Relaxed structures: Ca2Si2As3Br3

Films of Ca2Si2As3Br3 with (010) faces were cut to different thicknesses. Each has the bulk's composition, and bare surfaces. Indices refer to the conventional cell of the ordered crystal (Cm). The in-plane lattice was held at the bulk's, and all atoms relaxed.

The (010) surface of Ca2Si2As3Br3 (Cm), 4.1 Å film, relaxed in PBEsol (VASP):
20
Lattice="7.0831 -0.1074 0 -2.4825 18.6052 0 0 0 15.057" pbc="T T F"
As 3.654 15.246 5.828
Br 2.691 6.31 6.029
As 2.591 13.112 6.165
Br 1.039 18.009 6.452
As 5.747 8.727 6.71
Si 0.933 11.878 6.908
Br 0.162 3.672 6.96
Ca 3.976 10.794 7.436
Ca -0.942 15.944 7.429
Si 2.97 16.651 7.504
Ca 5.217 1.492 7.621
Ca 0.299 6.642 7.628
Si 4.211 7.349 7.553
Si 2.174 2.576 8.149
Br -1.079 12.975 8.097
As 4.506 18.029 8.347
Br 2.281 8.707 8.605
As 3.832 3.809 8.892
Br 1.45 15.612 9.028
As 4.895 5.943 9.229

The (010) surface of Ca2Si2As3Br3 (Cm), 6.2 Å film, relaxed in PBEsol (VASP):
30
Lattice="7.0831 -0.1074 0 -2.4825 18.6052 0 0 0 17.1139" pbc="T T F"
Br 2.867 0.251 4.884
Br 6.481 2.259 5.386
As 6.096 7.272 6.283
Br 2.631 5.105 6.383
Si 2.953 13.531 6.444
Ca -1.925 18.586 6.352
Ca 3.832 2.344 6.465
As 3.509 15.949 6.521
As 5.101 14.238 7.308
Si 4.766 5.908 7.358
As 5.084 0.53 8.557
As 1.896 1.468 8.557
Si -0.228 2.132 8.557
As 5.413 3.903 8.557
Ca 0.78 6.31 8.557
Ca 4.97 8.703 8.557
Br 2.194 8.755 8.557
Br 1.755 13.174 8.557
Br 0.374 16.553 8.557
Si 2.666 16.768 8.557
Si 4.766 5.908 9.756
As 5.101 14.238 9.806
Ca 3.832 2.344 10.649
As 3.509 15.949 10.593
Br 2.631 5.105 10.73
Si 2.953 13.531 10.67
As 6.096 7.272 10.831
Ca -1.925 18.586 10.762
Br 6.481 2.259 11.728
Br 2.867 0.251 12.23

The (010) surface of Ca2Si2As3Br3 (Cm), 8.2 Å film, relaxed in PBEsol (VASP):
40
Lattice="7.0831 -0.1074 0 -2.4825 18.6052 0 0 0 19.1709" pbc="T T F"
Br 0.569 1.083 4.993
Br 1.434 17.732 5.365
Si 3.264 12.788 6.339
As 3.631 15.181 6.37
Ca 5.402 1.163 6.54
As 4.688 8.804 6.476
Br 1.687 6.32 6.649
Ca -1.069 17.575 6.611
Si 3.762 7.096 7.426
As 5.129 13.522 7.442
As 3.961 3.171 8.098
Br 1.047 10.504 8.244
Ca -0.209 7.885 8.281
Si 2.222 1.726 8.438
Si 2.91 16.072 8.458
Br 0.231 2.975 8.556
Ca 4.022 10.842 8.688
Br 0.429 16.205 8.725
As 3.964 18.097 8.682
As 4.773 5.433 8.806
Br 1.67 6.903 10.446
As 3.532 14.735 10.365
Ca 5.264 1.539 10.483
As 5.205 8.794 10.489
Br -1.01 12.277 10.615
Si 4.151 6.769 10.713
Si 0.981 11.029 10.733
Br 2.288 1.201 10.927
Ca -1.45 17.188 10.89
As 2.72 12.474 11.073
As 6.37 4.22 11.729
Si 2.521 16.398 11.744
Br 0.446 15.623 12.522
Ca 0.172 8.272 12.56
Ca 4.161 10.466 12.631
As 3.447 18.106 12.695
Si 4.506 3.486 12.832
As 4.872 5.878 12.8
Br 2.676 8.429 13.806
Br -0.672 10.386 14.178
